Relaxed structures: Al3Ga3N4P2

In Al3Ga3N4P2, every P atom was replaced by As or Sb. Each began in the structure of Al3Ga3N4P2, and the atoms and the lattice relaxed within its symmetry.

Al3Ga3N4As2 (Amm2), held on the lattice of Al3Ga3N4P2, relaxed in PBE+D3(BJ) (VASP):
{"group": "Amm2", "cell": {"a": 4.201, "b": 3.403, "c": 23.452}, "sites": [["Al", "2a", 0, 0, 0.2815], ["Al", "2a", 0, 0, 0.5875], ["Al", "2b", 0.5, 0, 0.0609], ["As", "2b", 0.5, 0, 0.638], ["As", "2b", 0.5, 0, 0.9565], ["Ga", "2a", 0, 0, 0.909], ["Ga", "2b", 0.5, 0, 0.3675], ["Ga", "2b", 0.5, 0, 0.7442], ["N", "2a", 0, 0, 0.0559], ["N", "2a", 0, 0, 0.3645], ["N", "2a", 0, 0, 0.749], ["N", "2b", 0.5, 0, 0.2855]]}
